Hf2PtNiSi4 (Pm)

Hf2PtNiSi4 was modelled from Ti2PtNiSi4 (Pm; itself made from PtSi by substitution) by replacing Ti by Hf.

The geometry is from LDA (VASP, 500 eV cutoff) under symmetry constraints. Values from the machine-learned potential SevenNet-l3i5 follow a separate relaxation.

Computing times, on virtual CPUs of a shared server
Method | k-points | One run
LDA (VASP) | 6×10×7 | not given
SCAN (GPAW) | 6×10×7 | 5.8 min on 8 CPUs
SevenNet-l3i5 | n/a | under 1 s on 1 CPU
One run is the wall time to compute the 8-atom cell from scratch, at fixed geometry with those k-points, plus any analysis of its bands, orbitals and charges, which differs between methods.

The density of states is a broadened average over interpolated bands, and can be 20% or more from the value at the Fermi level itself. The properties listed below are for a state with no moment on Ni.

Formation energy (eV/atom): LDA gives −0.599, SevenNet-l3i5 gives −0.560
Volume per atom (Å³): LDA gives 15.33, SevenNet-l3i5 gives 16.30
Bulk modulus (GPa): SevenNet-l3i5 gives 101
Density of states at E_F (states/eV per atom): LDA gives 0.34

It has no band gap in LDA.

At 0 K, SevenNet-l3i5 finds no imaginary vibration in a supercell of 64 atoms.

data_Hf2PtNiSi4
_symmetry_space_group_name_H-M 'Pm'
_symmetry_Int_Tables_number 6
_cell_length_a 5.434
_cell_length_b 3.653
_cell_length_c 6.179
_cell_angle_alpha 90
_cell_angle_beta 90.15
_cell_angle_gamma 90
loop_
_atom_site_label
_atom_site_fract_x
_atom_site_fract_y
_atom_site_fract_z
Si1 0.1703 0 0.7645
Si2 0.8626 0.5 0.2472
Si3 0.3947 0 0.1604
Si4 0.564 0.5 0.8325
Hf1 0.7347 0 0.5276
Hf2 0.2783 0.5 0.4744
Ni1 0.1912 0.5 0.9994
Pt1 0.8041 0 0.9941